Trigonal MgMnCl6 from first principles

MgMnCl6 was built from CaMnF6 (P312) by replacing Ca by Mg, then replacing F by Cl.

How was it computed?
The geometry is from PBEsol (VASP, 520 eV cutoff) under symmetry constraints. Single-point runs followed with G0W0@r2SCAN (VASP) and TASK (GPAW).

Computing times, on virtual CPUs of a shared Intel Xeon server
Method | k-points | One run
PBEsol (VASP) | 5×5×4 | not given
TASK (GPAW) | 5×5×4 | 6.4 min on 2 CPUs
mTASK (VASP) | 5×5×4 | not given
HSE06 (VASP) | 3×3×3 | not given
G0W0@r2SCAN (VASP) | 3×3×3 | not given
evGW@r2SCAN (VASP) | 2×2×2 | not given
G0W0+BSE (VASP) | 5×5×4 | not given
PBEsol+DMFT (w2dynamics) | 6×6×6 | not given
One run is the wall time to compute the 8-atom cell from scratch, at fixed geometry with those k-points, plus any analysis of its bands, orbitals and charges, which differs between methods. Semilocal runs correct the energies, forces and stresses of HSE06 (VASP) for a coarse k-mesh, and a single run's time leaves them out. The time of a method with +BSE in its name includes its semilocal bands and screening, but not the run whose gap it borrows. DMFT's k-points and times are for primitive cells, which can have fewer atoms, and one run covers its bands and all the iterations of its loop.

The G0W0@r2SCAN gap is rough, as its basis and k-mesh aren't fully converged. The formation energy's elemental references include antiferromagnetic fcc Mn. The spins were started parallel, and another order may lie lower.

What does the calculation predict?
Band gap (eV): PBEsol gives 0.91, G0W0@r2SCAN gives 2.65, TASK gives 0.83
Formation energy (eV/atom): PBEsol gives −1.180
Spin moment per atom (μB): PBEsol gives 0.38, TASK gives 0.38
Volume per atom (Å³): PBEsol gives 20.48

In PBEsol the valence edge is mainly Cl p and Mn d; the conduction edge is mainly Mn d and Cl p. evGW@r2SCAN tends to overestimate gaps. The self-consistent evGW@r2SCAN in the program VASP gives a band gap of 3.45 eV. Dynamical mean-field theory (PBEsol+DMFT in w2dynamics; U = 6.8 eV and J = 0.76 eV on Mn d; a static U of 4 eV on Cl p) describes the paramagnet at 600 K. Such results depend on U and J, and a gap is typically 0.6 eV off. The paramagnet is an insulator, whose states are 13% Mn d just below the gap and 51% just above. It has a gap of about 1.4 eV and unscreened d moments of up to 3.2 μB. Excitons were added by the Bethe-Salpeter equation (G0W0+BSE, in VASP), on r2SCAN bands moved rigidly to the gap of G0W0@r2SCAN. In tests, such excitons' binding energies lay 10 to 90% above those of published calculations. The ions are held still. In a polar crystal their screening weakens the real binding, at times severalfold if it is well under 1 eV. In a magnet the binding energy is rough, and excitons that flip a spin are left out. Too narrow a borrowed gap puts the excitons too low by as much, and an index too high. In G0W0+BSE, the lowest direct exciton's binding energy is 1.10 eV and the lowest bright exciton's energy is 2.13 eV. The binding energy counts from the smallest direct gap, and that exciton is dark or weak.

Where are the atoms?
The crystal is trigonal (P312). Its primitive cell in JSON:
{"lattice_angstrom": [[5.8825, 0.0, 0.0], [-2.9412, 5.0944, 0.0], [0.0, 0.0, 5.4668]], "species": ["Cl", "Cl", "Cl", "Cl", "Cl", "Cl", "Mg", "Mn"], "fractional": [[0.012, 0.3563, 0.2648], [0.6437, 0.6557, 0.2648], [0.3443, 0.988, 0.2648], [0.6437, 0.988, 0.7352], [0.3443, 0.3563, 0.7352], [0.012, 0.6557, 0.7352], [0.0, 0.0, 0.0], [0.3333, 0.6667, 0.5]]}